Relaxed structures: ScGaN2

Films of ScGaN2 with (11-20) faces were cut to different thicknesses. Each has the bulk's composition, and bare surfaces. The in-plane lattice was held at the bulk's, and all atoms relaxed.

ScGaN2 (P3m1), relaxed in r2SCAN (VASP):
{"group": "P3m1", "cell": {"a": 3.373, "c": 5.266}, "sites": [["Ga", "1c", "2/3", "1/3", 0.999], ["N", "1a", 0, 0, 0.8953], ["N", "1c", "2/3", "1/3", 0.3685], ["Sc", "1a", 0, 0, 0.4872]]}

The (11-20) surface of ScGaN2 (P3m1), 5.0 Å film, relaxed in r2SCAN (VASP):
12
Lattice="5.2661 0 0 0 5.8418 0 0 0 16.3587" pbc="T T F"
Sc 2.695 2.961 6.431
N 3.332 4.878 6.459
N 0.672 2.981 6.605
Ga 5.15 4.667 6.783
Sc 2.699 0.019 8.179
N 0.544 0.053 8.179
Ga 0.024 1.98 8.179
N 3.313 2.024 8.179
Ga 5.15 4.667 9.575
N 0.672 2.981 9.754
Sc 2.695 2.961 9.928
N 3.332 4.878 9.899

The (11-20) surface of ScGaN2 (P3m1), 6.7 Å film, relaxed in r2SCAN (VASP):
16
Lattice="5.2661 0 0 0 5.8418 0 0 0 18.0381" pbc="T T F"
Sc 2.699 2.952 6.387
N 3.34 4.852 6.474
N 0.695 2.998 6.652
Ga 5.143 4.662 6.89
Sc 2.692 0.015 8.15
Ga 0.005 1.956 8.121
N 3.314 1.997 8.1
N 0.544 0.041 8.214
N 0.544 2.962 9.824
Sc 2.692 2.936 9.888
Ga 0.005 4.876 9.917
N 3.314 4.918 9.938
Ga 5.143 1.742 11.148
N 0.695 0.077 11.386
N 3.34 1.931 11.564
Sc 2.699 0.031 11.651

The (11-20) surface of ScGaN2 (P3m1), 8.4 Å film, relaxed in r2SCAN (VASP):
20
Lattice="5.2661 0 0 0 5.8418 0 0 0 19.7175" pbc="T T F"
Sc 2.702 2.941 6.377
N 3.359 4.844 6.425
N 0.713 2.992 6.693
Ga 5.148 4.651 6.885
Sc 2.689 0.009 8.093
N 3.314 1.988 8.093
N 0.544 0.041 8.225
Ga 0.005 1.965 8.191
N 0.528 2.936 9.859
Sc 2.695 2.934 9.859
N 3.292 4.913 9.859
Ga 5.249 4.876 9.859
N 0.544 0.041 11.493
Ga 0.005 1.965 11.527
Sc 2.689 0.009 11.624
N 3.314 1.988 11.624
Ga 5.148 4.651 12.832
N 0.713 2.992 13.024
Sc 2.702 2.941 13.341
N 3.359 4.844 13.293

The (11-20) surface of ScGaN2 (P3m1), 10.1 Å film, relaxed in r2SCAN (VASP):
24
Lattice="5.2661 0 0 0 5.8418 0 0 0 21.3968" pbc="T T F"
Sc 2.714 2.938 6.359
N 3.375 4.836 6.422
N 0.734 2.997 6.718
Ga 5.158 4.65 6.913
Sc 2.689 0.003 8.082
N 3.329 1.975 8.063
Ga 0.01 1.952 8.192
N 0.549 0.035 8.252
Sc 2.681 2.934 9.806
N 3.281 4.906 9.85
N 0.525 2.942 9.873
Ga 5.235 4.882 9.918
N 0.525 0.022 11.523
N 3.281 1.985 11.547
Ga 5.235 1.961 11.479
Sc 2.681 0.013 11.591
N 0.549 2.956 13.145
Ga 0.01 4.873 13.205
Sc 2.689 2.924 13.314
N 3.329 4.896 13.334
Ga 5.158 1.729 14.484
N 0.734 0.076 14.679
Sc 2.714 0.017 15.038
N 3.375 1.915 14.974
